Zn3CdIr4Rh4Al4 (P-43m)

This crystal was modelled from MgIrRhAl (F-43m) by replacing 25% of the Mg by Cd in an ordered pattern, then replacing Mg by Zn.

r2SCAN: meta-GGA DFT (VASP), gave the structure
PBEsol: plane-wave DFT (Quantum ESPRESSO), relaxed for itself
SevenNet-0: machine-learned potential, relaxed for itself
optB88-vdW: plane-wave DFT (VASP), at the r2SCAN geometry

Computing times, on virtual CPUs of a shared Intel Xeon server
Method | k-points | One run
r2SCAN (VASP) | 5×5×5 | not given
PBEsol (Quantum ESPRESSO) | 5×5×5 | 97 s on 8 CPUs
optB88-vdW (VASP) | 5×5×5 | not given
SevenNet-0 | n/a | under 1 s on 1 CPU
One run is the wall time to compute the 16-atom cell from scratch, at fixed geometry with those k-points, plus any analysis of its bands, orbitals and charges, which differs between methods.

In a related crystal, the density of states within 0.4 eV of E_F still moved on a denser k-mesh. The density of states is a broadened average over interpolated bands, and can be 20% or more from the value at the Fermi level itself.

data_Zn3CdIr4Rh4Al4
_symmetry_space_group_name_H-M 'P-43m'
_symmetry_Int_Tables_number 215
_cell_length_a 6.043
_cell_length_b 6.043
_cell_length_c 6.043
_cell_angle_alpha 90
_cell_angle_beta 90
_cell_angle_gamma 90
loop_
_atom_site_label
_atom_site_fract_x
_atom_site_fract_y
_atom_site_fract_z
Cd1 0 0 0
Zn1 0 0.5 0.5
Al1 0.5 0.5 0.5
Al2 0 0 0.5
Rh1 0.2551 0.2551 0.7449
Ir1 0.2558 0.2558 0.2558

Property | Method and value
Formation energy (eV/atom) | r2SCAN gives −0.678, PBEsol gives −0.597, SevenNet-0 gives −0.624
Volume per atom (Å³) | r2SCAN gives 13.79, PBEsol gives 13.60, SevenNet-0 gives 14.19
Bulk modulus (GPa) | SevenNet-0 gives 204
Density of states within 0.4 eV of E_F (states/eV per atom) | r2SCAN gives 0.29, PBEsol gives 0.34, optB88-vdW gives 0.33

It has no band gap in r2SCAN, and the states at the Fermi level are mainly Rh d and Ir d.

At 0 K, SevenNet-0 finds no imaginary vibration at the zone centre.